Crystal record: CoHf2 (Fm-3m)

CoHf2 was built from CoSi2 (Fm-3m) by replacing Si by Cu, then replacing Cu by Hf.

PBEsol: plane-wave DFT (GPAW), gave the structure
SevenNet-0: machine-learned potential, relaxed for itself
SCAN: meta-GGA DFT (VASP), relaxed for itself
PBE: plane-wave DFT (VASP), relaxed for itself

Computing times, on virtual CPUs of a shared server
Method | k-points | One run
PBEsol (GPAW) | 12×12×12 | 67 s on 2 CPUs
PBE (VASP) | 12×12×12 | not given
SCAN (VASP) | 12×12×12 | not given
SevenNet-0 | n/a | under 1 s on 1 CPU
One run is the wall time to compute the 3-atom cell from scratch, at fixed geometry with those k-points, plus any analysis of its bands, orbitals and charges, which differs between methods.

The density of states is a broadened average over interpolated bands, and can be 20% or more from the value at the Fermi level itself. The properties listed below are for a state with no moment on Co. The Fermi velocity is from interpolated bands, which at times puts it 10 to 20% too low.

The crystal is cubic, Fm-3m (No. 225), with a = 6.109 Å. Its sites are Hf 8c (1/4, 1/4, 1/4); Co 4a (0, 0, 0).

Property | PBEsol | SevenNet-0 | SCAN | PBE
Formation energy (eV/atom) | −0.082 | −0.116 | −0.107 | −0.096
Volume per atom (Å³) | 19.00 | 19.75 | 18.70 | 19.58
Bulk modulus (GPa) | n/a | 132 | n/a | 125
Density of states at E_F (states/eV per atom) | 0.85 | n/a | 0.70 | 0.88
Shear modulus (GPa) | n/a | 11 | n/a | 24
Highest phonon at Γ (cm⁻¹) | 211 | 107 | n/a | 200
Mean Fermi velocity (10⁵ m/s) | 3.5 | n/a | 4.2 | 3.4

It has no band gap in PBEsol, and the states at the Fermi level are mainly Hf d and Co d.

At 0 K, PBEsol finds no imaginary vibration at the zone centre, though SevenNet-0 finds it unstable, with imaginary vibration in a supercell of 24 atoms (down to 46i cm⁻¹).